Relaxed structures: MoIr

In MoIr, a fraction x of the Ir atoms was replaced by Co. Every composition used one cell of 16 atoms with 8 of these sites, and the atoms and the lattice relaxed.

MoIr (Pmma), relaxed in r2SCAN (VASP):
{"group": "Pmma", "cell": {"a": 4.435, "b": 2.764, "c": 4.826}, "sites": [["Ir", "2f", 0.25, 0.5, 0.6759], ["Mo", "2e", 0.25, 0, 0.1707]]}

Mo8Co3Ir5 (Fmm2), relaxed in PBEsol (VASP):
{"group": "Fmm2", "cell": {"a": 8.707, "b": 10.776, "c": 9.44}, "sites": [["Co", "4a", 0, 0, 0.086], ["Co", "8b", 0.25, 0.25, 0.4129], ["Ir", "4a", 0, 0, 0.5875], ["Ir", "8c", 0, 0.2479, 0.0833], ["Ir", "8d", 0.2472, 0, 0.914], ["Mo", "8c", 0, 0.1253, 0.3358], ["Mo", "8c", 0, 0.1261, 0.8397], ["Mo", "16e", 0.2471, 0.1261, 0.1638]]}

Mo8Co5Ir3 (Fmm2), relaxed in PBEsol (VASP):
{"group": "Fmm2", "cell": {"a": 8.614, "b": 10.635, "c": 9.312}, "sites": [["Co", "4a", 0, 0, 0.5836], ["Co", "8c", 0, 0.2489, 0.5875], ["Co", "8d", 0.247, 0, 0.4155], ["Ir", "4a", 0, 0, 0.0843], ["Ir", "8b", 0.25, 0.25, 0.4159], ["Mo", "8c", 0, 0.1235, 0.3406], ["Mo", "8c", 0, 0.1247, 0.8353], ["Mo", "16e", 0.2454, 0.1233, 0.6607]]}

Mo4Co3Ir (Pmm2), relaxed in PBEsol (VASP):
{"group": "Pmm2", "cell": {"a": 4.277, "b": 5.29, "c": 4.623}, "sites": [["Co", "1a", 0, 0, 0.6685], ["Co", "1b", 0, 0.5, 0.6772], ["Co", "1c", 0.5, 0, 0.3346], ["Ir", "1d", 0.5, 0.5, 0.3312], ["Mo", "2g", 0, 0.2457, 0.1757], ["Mo", "2h", 0.5, 0.2444, 0.8185]]}
